Relaxed structures: HfTi3Si4

Shear strain was applied to HfTi3Si4 between [001] and [100]. The strain is the decrease of the right angle between them, in hundredths of a radian. Indices refer to the conventional cell of the ordered crystal (Pmmm). Only the atoms relaxed in the strained cells.

HfTi3Si4 (Pmmm), +2.25% shear strain between [001] and [100], relaxed in PBEsol (VASP):
{"group": "P2/m", "cell": {"a": 3.677, "b": 4.241, "c": 7.618, "beta": 91.29}, "sites": [["Hf", "1a", 0, 0, 0], ["Si", "2m", 0.4989, 0, 0.7412], ["Si", "2n", 0.0009, 0.5, 0.7446], ["Ti", "1c", 0, 0, 0.5], ["Ti", "1e", 0.5, 0.5, 0], ["Ti", "1h", 0.5, 0.5, 0.5]]}

HfTi3Si4 (Pmmm), +4.5% shear strain between [001] and [100], relaxed in PBEsol (VASP):
{"group": "P2/m", "cell": {"a": 3.678, "b": 4.241, "c": 7.619, "beta": 92.58}, "sites": [["Hf", "1a", 0, 0, 0], ["Si", "2m", 0.4977, 0, 0.7413], ["Si", "2n", 0.0019, 0.5, 0.7446], ["Ti", "1c", 0, 0, 0.5], ["Ti", "1e", 0.5, 0.5, 0], ["Ti", "1h", 0.5, 0.5, 0.5]]}

HfTi3Si4 (Pmmm), +6.75% shear strain between [001] and [100], relaxed in PBEsol (VASP):
{"group": "P2/m", "cell": {"a": 3.679, "b": 4.241, "c": 7.622, "beta": 93.87}, "sites": [["Hf", "1a", 0, 0, 0], ["Si", "2m", 0.4965, 0, 0.7413], ["Si", "2n", 0.0029, 0.5, 0.7446], ["Ti", "1c", 0, 0, 0.5], ["Ti", "1e", 0.5, 0.5, 0], ["Ti", "1h", 0.5, 0.5, 0.5]]}
